Relaxed structures: W2Si10C11N

A second N atom was put on C sites at different distances from the first, in N-doped WSi5C6. All runs used one cell of 24 atoms, in which the atoms and the lattice relaxed.

W2Si10C11N (P1), relaxed in r2SCAN:
24
Lattice="4.4278 0.0265 4.4481 -4.4034 -0.0013 4.4237 2.1867 -6.6256 -0.0131" pbc="T T T"
C 1.095 -3.319 1.116
Si 2.196 -4.405 2.213
Si 0.001 -2.211 2.198
W -2.191 -0.043 2.229
C -1.117 -3.3 3.289
C 3.326 -3.331 3.3
C 1.139 -5.452 3.363
C 1.073 -1.173 3.351
Si -2.206 -6.611 4.423
Si -0.001 -4.375 4.412
Si -2.216 -2.228 4.43
Si 2.208 -2.245 4.418
Si 0.013 -0.006 4.432
Si 4.413 -4.35 4.465
C -1.168 -5.457 5.45
C 3.274 -5.455 5.492
C -1.08 -1.161 5.492
C 3.364 -1.136 5.451
C 1.103 -3.319 5.571
Si 2.241 -4.365 6.646
Si -0.011 -2.213 6.635
W 0.022 -6.553 6.665
C 1.027 -1.137 7.813
N 1.211 -5.373 7.863

W2Si10C11N (P1), relaxed in PBEsol:
24
Lattice="4.428 0.0283 4.4469 -4.4022 -0.002 4.4211 2.1845 -6.5981 -0.0137" pbc="T T T"
C 1.095 -3.306 1.113
Si 2.196 -4.388 2.213
Si -0.001 -2.201 2.195
W -2.192 -0.041 2.226
C -1.116 -3.287 3.29
C 3.324 -3.316 3.299
C 1.076 -1.162 3.343
C 1.136 -5.434 3.359
Si -2.205 -6.588 4.423
Si -0.001 -4.359 4.411
Si -2.216 -2.216 4.426
Si 2.208 -2.234 4.416
Si 0.012 -0.005 4.428
Si 4.41 -4.332 4.463
C -1.163 -5.442 5.452
C 3.271 -5.437 5.488
C -1.086 -1.148 5.492
C 3.36 -1.129 5.451
C 1.101 -3.303 5.566
Si 2.242 -4.346 6.642
Si -0.013 -2.201 6.631
W 0.027 -6.518 6.669
C 1.03 -1.131 7.806
N 1.211 -5.353 7.857

WSi5C5N (P1), close pair, relaxed in r2SCAN:
24
Lattice="4.4265 0.0013 4.4504 -4.3868 0.0001 4.4106 2.2023 -6.5947 0.0087" pbc="T T T"
C 1.112 -3.316 1.128
Si 2.189 -4.39 2.224
Si 0.031 -2.205 2.213
C 3.346 -3.357 3.296
C -1.1 -3.294 3.295
C 1.148 -5.451 3.368
C 1.099 -1.183 3.364
Si -2.183 -6.566 4.424
Si 0.02 -4.351 4.396
Si 2.229 -2.252 4.42
Si -2.188 -2.212 4.44
Si 0.019 -0.029 4.427
Si 4.426 -4.36 4.482
N -1.189 -5.37 5.403
C 3.29 -5.447 5.504
C -1.061 -1.163 5.5
C 3.411 -1.159 5.461
C 1.109 -3.335 5.587
Si 0.009 -2.199 6.644
W 2.226 -0.076 6.646
W 0.029 -6.512 6.66
Si 2.258 -4.377 6.655
C 1.053 -1.144 7.85
N 1.254 -5.37 7.893

WSi5C5N (P1), close pair, relaxed in PBEsol:
24
Lattice="4.4276 0.0005 4.4513 -4.3865 -0.0001 4.4101 2.2029 -6.5629 0.0098" pbc="T T T"
Si 2.201 -6.543 0.016
C 1.114 -3.302 1.127
Si 2.186 -4.375 2.228
Si 0.034 -2.193 2.215
C -1.098 -3.278 3.3
C 3.346 -3.343 3.297
C 1.148 -5.435 3.37
C 1.111 -1.162 3.352
Si 0.023 -4.335 4.396
Si -2.186 -2.199 4.443
Si 2.228 -2.242 4.417
Si 0.023 -0.029 4.427
Si 4.425 -4.343 4.486
N -1.189 -5.356 5.407
C 3.293 -5.428 5.506
C 3.407 -1.16 5.464
C -1.068 -1.146 5.509
C 1.107 -3.317 5.585
Si 0.008 -2.186 6.645
W 2.229 -0.076 6.648
W 0.035 -6.448 6.654
Si 2.261 -4.359 6.653
C 1.057 -1.143 7.848
N 1.254 -5.353 7.892

WSi5C5N (P1), middle pair, relaxed in r2SCAN:
24
Lattice="4.3995 0.0314 4.4324 -4.3995 -0.0315 4.4325 2.1521 -6.5845 -0.0001" pbc="T T T"
C 1.071 -3.286 1.134
Si 2.187 -4.378 2.208
Si -0.05 -2.209 2.196
W 4.352 -6.568 2.268
W -2.2 -0.016 2.281
C -1.124 -3.308 3.287
C 3.276 -3.277 3.293
C 1.158 -5.437 3.381
N 0.995 -1.25 3.406
Si -2.251 -6.572 4.439
Si -0.014 -4.373 4.431
Si 4.37 -4.32 4.438
Si -2.233 -2.243 4.431
Si 2.181 -2.233 4.438
Si 0.003 -0.044 4.439
C 3.243 -5.455 5.443
C 3.309 -1.098 5.443
C -1.17 -5.438 5.468
C -1.078 -1.178 5.468
C 1.081 -3.299 5.567
Si 2.202 -4.376 6.628
Si -0.035 -2.207 6.64
N 1.158 -5.334 7.838
C 0.993 -1.148 7.814

WSi5C5N (P1), middle pair, relaxed in PBEsol:
24
Lattice="4.3991 0.0334 4.4313 -4.3992 -0.0332 4.4315 2.1489 -6.5571 -0.0003" pbc="T T T"
C 1.072 -3.274 1.131
Si 2.187 -4.363 2.209
Si -0.053 -2.198 2.192
W 4.35 -6.539 2.285
W -2.2 -0.018 2.272
C -1.125 -3.295 3.291
C 3.274 -3.262 3.291
C 1.151 -5.417 3.376
N 0.994 -1.236 3.398
Si -2.246 -6.551 4.44
Si -0.015 -4.36 4.431
Si 4.367 -4.301 4.437
Si -2.235 -2.231 4.431
Si 2.181 -2.223 4.436
Si -0.005 -0.039 4.439
C 3.241 -5.433 5.44
C 3.307 -1.091 5.44
C -1.163 -5.427 5.474
C -1.088 -1.163 5.474
C 1.077 -3.283 5.562
Si 2.203 -4.358 6.623
Si -0.039 -2.195 6.64
N 1.155 -5.32 7.831
C 0.996 -1.141 7.808

WSi5C5N (P1), far pair, relaxed in r2SCAN:
24
Lattice="4.4282 0.0561 4.4525 -4.3771 -0.0045 4.4014 2.1552 -6.584 -0.0265" pbc="T T T"
C 1.074 -3.316 1.12
W 0.013 -6.571 2.234
Si 2.211 -4.359 2.198
Si -0.029 -2.191 2.171
W 4.416 -6.539 2.259
C -1.103 -3.312 3.26
C 3.3 -3.282 3.286
C 1.026 -1.146 3.338
N 1.19 -5.34 3.408
Si -0.008 -4.334 4.421
Si 4.394 -4.303 4.447
Si -2.213 -2.226 4.386
Si 2.189 -2.196 4.411
Si -4.366 -0.008 4.409
Si 0.036 0.023 4.435
C -1.155 -5.445 5.427
C -1.076 -1.134 5.422
C 3.327 -1.104 5.447
C 3.248 -5.414 5.453
C 1.099 -3.291 5.547
Si 2.237 -4.332 6.625
Si -0.004 -2.165 6.598
N 1.216 -5.314 7.836
C 1.051 -1.121 7.765

WSi5C5N (P1), far pair, relaxed in PBEsol:
24
Lattice="4.4299 0.0611 4.4529 -4.3735 -0.0061 4.3966 2.1496 -6.5554 -0.0279" pbc="T T T"
C 1.071 -3.301 1.116
W 0.014 -6.529 2.238
Si 2.211 -4.341 2.196
Si -0.034 -2.179 2.168
W 4.416 -6.494 2.266
C -1.102 -3.299 3.258
C 3.299 -3.266 3.286
C 1.028 -1.137 3.326
N 1.19 -5.32 3.405
Si -0.009 -4.318 4.419
Si 4.392 -4.285 4.448
Si -2.212 -2.215 4.379
Si 2.189 -2.181 4.407
Si -4.362 -0.013 4.405
Si 0.04 0.021 4.433
C -1.153 -5.431 5.424
C -1.084 -1.123 5.421
C 3.318 -1.09 5.449
C 3.249 -5.398 5.452
C 1.1 -3.273 5.54
Si 2.24 -4.313 6.62
Si -0.007 -2.152 6.592
N 1.218 -5.292 7.831
C 1.056 -1.11 7.751
